Monoclinic ZrScV10 from first principles

This crystal was derived from TiV5 (Cmmm) by replacing 50% of the Ti by Zr in an ordered pattern, then replacing Ti by Sc.

Method
The geometry is from r2SCAN (our DFT code, 500 eV cutoff) under symmetry constraints. Single-point runs followed with the hybrid HSE06 (our DFT code). Values from PBEsol (our DFT code) and the machine-learned potential MACE-MPA-0 follow a separate relaxation.

Computing times, on virtual CPUs of a shared AMD EPYC server
Method | k-points | One run
r2SCAN (our DFT code) | 6×6×5 | 2.1 min on 1 CPU
r2SCAN (VASP) | 6×6×5 | not given
PBEsol (our DFT code) | 6×6×5 | 60 s on 1 CPU
MS1 (VASP) | 6×6×5 | not given
r2SCAN+SOC (our DFT code) | 6×6×5 | 2.7 min on 2 CPUs
HISS (our DFT code) | 6×6×5 | 5.1 min on 6 CPUs
HSE06 (our DFT code) | 6×6×5 | 2.2 min on 6 CPUs
MACE-MPA-0 | n/a | under 1 s on 1 CPU
One run is the wall time to compute the 12-atom cell from scratch, at fixed geometry with those k-points, plus any analysis of its bands, orbitals and charges, which differs between methods.

A machine-learned potential finds that this structure, once disturbed, distorts and gains at least 7 meV per atom. HSE06 tends to make a metal's bands too wide and its moments too large, so a GGA is often nearer to measurement. The density of states is a broadened average over interpolated bands, and can be 20% or more from the value at the Fermi level itself. The k-mesh alone can make changes of about 3% in the density of states, so its trend here is hardly resolved.

Properties
Method | Formation energy (eV/atom) | Volume per atom (Å³) | Density of states within 0.4 eV of E_F (states/eV per atom) | Highest phonon at Γ (cm⁻¹)
r2SCAN | 0.180 | 14.82 | 1.51 | n/a
HSE06 | n/a | n/a | 1.07 | n/a
PBEsol | 0.167 | 14.38 | 1.58 | 277
MACE-MPA-0 | 0.159 | 14.99 | n/a | 252

It has no band gap in r2SCAN, and the states at the Fermi level are mainly V d. It has none in HISS or HSE06 either.

Stability
At 0 K, PBEsol finds it unstable, with imaginary vibration at the zone centre (down to 112i cm⁻¹). In r2SCAN it is unstable against its elements.

Structure
{"space_group": "C2/m (No. 12)", "abc_angstrom": [9.082, 6.127, 6.784], "angles": [90, 109.58, 90], "sites": [["Zr", "2a", 0, 0, 0], ["Sc", "2b", 0, 0.5, 0], ["V", "4e", 0.25, 0.25, 0], ["V", "4i", 0.1667, 0, 0.6644], ["V", "4i", 0.3348, 0, 0.3362], ["V", "8j", 0.0931, 0.2492, 0.3723]]}